Computed properties of K2AgCuTe2 (P-6m2)

The starting structure is a calculated one from the Open Quantum Materials Database.

We optimised the atoms and lattice with plane-wave r2SCAN in VASP, keeping the symmetry. We then ran G0W0@HSE06 (VASP) on the result.

Computing times, on virtual CPUs of a shared Intel Xeon server
Method | k-points | One run
r2SCAN (VASP) | 6×6×3 | 3.5 min on 1 CPU
mBJ (VASP) | 6×6×3 | 14 min on 1 CPU
mBEEF (VASP) | 6×6×3 | 3 min on 2 CPUs
PBE0 (VASP) | 4×4×2 | 2.9 min on 4 CPUs
HSE06 (VASP) | 4×4×2 | 2.9 min on 4 CPUs
G0W0@HSE06 (VASP) | 3×3×1 | 7.5 min on 16 CPUs
evGW@r2SCAN (VASP) | 3×3×1 | 8.2 min on 8 CPUs
One run is the wall time to compute the 6-atom cell from scratch, at fixed geometry with those k-points, plus any analysis of its bands, orbitals and charges, which differs between methods.

The G0W0@HSE06 gap is rough, as its basis and k-mesh aren't fully converged. Spin-orbit coupling is left out of the properties listed below, though the crystal holds Te. For the thermal conductivity, force constants were fitted to randomly displaced supercells, with k-meshes of their own, for the phonons' Boltzmann equation with three-phonon, four-phonon and isotope scattering. The crystal is perfect, ordered and at its 0 K volume, and conduction and scattering by electrons are left out. With r2SCAN or PBEsol, half of about 90 measured crystals came within a fifth and nine in ten within a factor of 2, not counting the softest and most anharmonic, for which no value is given. Heat that tunnels between modes is added, by Wigner's formula. Where no program gave Born charges under r2SCAN, PBEsol's were used, which in eleven tests changed a value by up to 4%. Where vibrations are sensitive to thermal motion, as here, PBEsol has typically come out a sixth too low. A random alloy can conduct several times less than an ordered one, and tens of times less if its masses differ widely. A learned potential lacks long-range dipole forces, and is typically 10 to 25% from DFT.

{"space_group": "P-6m2 (No. 187)", "abc_angstrom": [4.635, 4.635, 9.818], "angles": [90, 90, 120], "sites": [["K", "2g", 0, 0, 0.2513], ["Cu", "1f", 0.6667, 0.3333, 0.5], ["Ag", "1c", 0.3333, 0.6667, 0], ["Te", "1d", 0.3333, 0.6667, 0.5], ["Te", "1e", 0.6667, 0.3333, 0]]}

Method | Band gap (eV) | Formation energy (eV/atom) | Volume per atom (Å³) | Mean lattice thermal conductivity at 300 K (W/(m K))
r2SCAN | 0.83 | −0.713 | 30.45 | 0.882
G0W0@HSE06 | 1.66 | n/a | n/a | n/a

In r2SCAN the gap is direct; the valence edge is mainly Te p and Ag d; the conduction edge is mainly Cu s and Te s. evGW@r2SCAN tends to overestimate gaps. The self-consistent evGW@r2SCAN in the program VASP gives a band gap of 1.55 eV. Local-orbital PBEsol+D3(BJ) in the program SIESTA disagrees on the volume per atom, giving 26.81 Å³. All-electron LDA in the program FLEUR disagrees on the band gap, giving 0.24 eV.

At 0 K, r2SCAN finds no imaginary vibration at the zone centre.